Relaxed structures: ScMnGe

One point defect at a time was put into ScMnGe: Sc vacancy; Sc-on-Mn antisite; C interstitial. The perfect cell has 27 atoms. Its lattice was held, and the atoms relaxed.

ScMnGe (P31m), spin-polarized, relaxed in r2SCAN:
{"group": "P31m", "cell": {"a": 6.845, "c": 3.884}, "sites": [["Ge", "1a", 0, 0, 0.9999], ["Ge", "2b", "1/3", "2/3", 0.5001], ["Mn", "3c", 0, 0.7502, 0.4999], ["Sc", "3c", 0, 0.4095, 0.0001]]}

ScMnGe (started in P31m), spin-polarized, relaxed in PBEsol:
{"group": "P-62m", "cell": {"a": 6.516, "c": 3.857}, "sites": [["Ge", "1a", 0, 0, 0], ["Ge", "2d", "1/3", "2/3", 0.5], ["Mn", "3g", 0, 0.7712, 0.5], ["Sc", "3f", 0, 0.4166, 0]]}

A neutral Sc vacancy in ScMnGe (P31m), 27-atom cell, spin-polarized, relaxed in r2SCAN:
26
Lattice="6.8446 0 3.8837 -3.4223 5.9276 3.8837 -3.4223 -5.9276 3.8837" pbc="T T T"
Mn -0.856 -1.468 1.927
Mn 1.7 0.007 1.927
Mn -0.886 1.534 1.965
Sc 1.4 -2.424 3.844
Sc -1.997 -3.479 3.884
Sc -2.818 -0.016 3.887
Ge -0.001 0.002 3.879
Sc 4.011 -0.011 3.884
Sc 1.423 2.432 3.887
Sc -2.029 3.514 3.911
Mn 2.55 -4.417 5.818
Ge 0.001 -3.945 5.829
Ge -3.407 -1.97 5.84
Ge 3.416 -1.973 5.829
Mn -0.842 -1.478 5.821
Mn -5.135 -0.008 5.841
Mn 1.701 -0.01 5.821
Mn -0.834 1.445 5.821
Ge -3.425 1.975 5.813
Ge 3.41 1.965 5.84
Ge 0.002 3.953 5.813
Mn 2.574 4.443 5.841
Ge 3.406 -5.899 7.766
Ge 0.051 -0.088 7.772
Sc -2.793 0.025 7.764
Sc 1.375 2.431 7.764

A neutral Sc vacancy in ScMnGe (P31m), 27-atom cell, spin-polarized, relaxed in PBEsol:
26
Lattice="6.5159 0 3.8574 -3.2579 5.6429 3.8574 -3.2579 -5.6429 3.8574" pbc="T T T"
Ge -0.009 0.016 0.023
Mn -0.767 1.329 1.916
Mn -0.78 -1.288 1.951
Mn 1.505 0.032 1.951
Sc 1.331 -2.306 3.819
Sc -2.805 -0.02 3.833
Ge -0.054 0.093 3.848
Sc 1.42 2.419 3.833
Sc -1.912 -3.282 3.865
Sc 3.798 0.015 3.865
Sc -1.902 3.294 3.905
Mn -0.798 -1.294 5.713
Mn 1.52 0.044 5.713
Ge 0.061 -3.716 5.796
Ge -3.339 -1.89 5.764
Ge 3.188 -1.911 5.796
Ge -3.267 1.867 5.792
Ge 3.306 1.947 5.764
Ge 0.017 3.762 5.792
Mn -0.736 1.274 5.879
Ge 0.169 -0.292 7.706
Sc -2.639 0.001 7.723
Sc 1.319 2.286 7.723
Mn -0.729 1.263 9.564
Mn -0.757 -1.301 9.702
Mn 1.505 0.005 9.702

A neutral Sc-on-Mn antisite in ScMnGe (P31m), 27-atom cell, spin-polarized, relaxed in r2SCAN:
27
Lattice="6.8446 0 3.8837 -3.4223 5.9276 3.8837 -3.4223 -5.9276 3.8837" pbc="T T T"
Mn -0.848 -1.493 1.939
Mn 1.717 -0.012 1.939
Sc -0.836 1.449 1.939
Sc -1.982 -3.497 3.858
Sc 1.426 -2.47 3.903
Ge 0.051 -0.088 3.932
Sc -2.805 -0.009 3.912
Sc 4.02 -0.032 3.858
Sc 1.41 2.424 3.912
Sc -2.033 3.522 3.889
Ge -0.016 -3.961 5.832
Ge 3.438 -1.967 5.832
Ge -3.404 -1.923 5.828
Mn -0.859 1.489 5.753
Ge -3.422 1.989 5.82
Ge 3.367 1.986 5.828
Ge -0.011 3.958 5.82
Mn 2.557 -4.43 5.898
Mn -0.849 -1.488 5.872
Mn 1.713 -0.009 5.872
Sc 1.37 -2.373 7.743
Sc -2.809 0.025 7.766
Ge -0.036 0.062 7.772
Sc 1.383 2.445 7.766
Mn -0.868 -1.477 9.666
Mn 1.713 0.013 9.666
Ge 0.034 -0.059 11.593

A neutral Sc-on-Mn antisite in ScMnGe (P31m), 27-atom cell, spin-polarized, relaxed in PBEsol:
27
Lattice="6.5159 0 3.8574 -3.2579 5.6429 3.8574 -3.2579 -5.6429 3.8574" pbc="T T T"
Mn -0.734 -1.353 1.912
Mn 1.539 -0.041 1.912
Sc -0.761 1.318 1.92
Sc -1.859 -3.279 3.812
Sc 3.77 -0.029 3.812
Sc 1.427 -2.471 3.867
Ge 0.096 -0.167 3.899
Sc -2.695 0.006 3.879
Sc 1.342 2.337 3.879
Sc -1.902 3.294 3.897
Mn -0.74 1.281 5.66
Ge -0.019 -3.758 5.793
Ge 3.264 -1.862 5.793
Ge -3.234 -1.78 5.786
Ge -3.228 1.858 5.793
Ge 3.158 1.911 5.786
Ge 0.005 3.724 5.793
Mn -0.747 -1.292 5.869
Mn 1.493 0.001 5.869
Sc 1.29 -2.234 7.683
Sc -2.763 0.007 7.75
Ge -0.096 0.166 7.724
Sc 1.375 2.396 7.75
Mn -0.772 -1.29 9.569
Mn 1.504 0.024 9.569
Mn -0.765 1.326 9.749
Ge 0.052 -0.09 11.502

A neutral C interstitial in ScMnGe (P31m), 27-atom cell, spin-polarized, relaxed in r2SCAN:
28
Lattice="6.8446 0 3.8837 -3.4223 5.9276 3.8837 -3.4223 -5.9276 3.8837" pbc="T T T"
Mn -0.833 -1.583 1.93
Mn 1.758 -0.079 1.939
Mn -0.825 1.413 1.939
Sc -1.944 -3.508 3.928
Sc 1.318 -2.494 3.938
C -0.842 -1.6 3.941
Sc -2.697 -0.176 3.938
Ge -3.373 5.871 3.933
Sc 4.061 -0.105 3.967
Ge 0.132 0.088 3.95
Sc 1.46 2.387 3.986
Sc -1.999 3.394 3.967
Ge 3.391 -2.086 5.837
Ge -3.38 1.824 5.837
Ge 0.03 -4.072 5.94
Ge -3.42 -2.08 5.94
Mn -0.829 -1.577 5.937
Mn -5.106 -0.111 5.891
Ge 3.465 1.876 5.91
Ge 0.014 3.868 5.91
Mn 2.599 4.361 5.931
Mn 1.751 -0.081 5.973
Mn -0.823 1.405 5.973
Sc 1.44 -2.523 7.839
Sc -2.783 -0.085 7.839
Sc 1.419 2.316 7.831
Ge 0.012 -0.121 7.865
Mn -0.843 1.379 9.775

A neutral C interstitial in ScMnGe (P31m), 27-atom cell, spin-polarized, relaxed in PBEsol:
28
Lattice="6.5159 0 3.8574 -3.2579 5.6429 3.8574 -3.2579 -5.6429 3.8574" pbc="T T T"
Mn 1.558 -0.077 1.956
Mn -0.729 1.244 1.956
Mn -0.722 -1.385 2.124
Sc -1.925 -3.469 3.912
Sc 1.331 -2.407 3.908
C -0.817 -1.549 3.902
Sc -2.633 -0.118 3.908
Ge 0.2 0.213 3.934
Sc 1.498 2.46 3.911
Ge -3.273 5.482 3.946
Sc 3.789 -0.083 3.953
Sc -1.85 3.173 3.953
Mn -0.712 -1.367 5.675
Ge 3.266 -1.992 5.827
Ge -3.242 1.765 5.827
Ge 0.043 -3.857 5.866
Ge -3.245 -1.958 5.866
Mn 1.553 -0.087 5.917
Mn -0.736 1.234 5.917
Ge 3.283 1.809 5.875
Ge 0.042 3.681 5.875
Mn 2.527 4.242 5.892
Sc 1.407 -2.456 7.784
Ge -0.032 -0.189 7.77
Sc -2.714 -0.077 7.784
Sc 1.357 2.216 7.802
Mn 1.497 -0.103 9.701
Mn -0.722 1.178 9.701
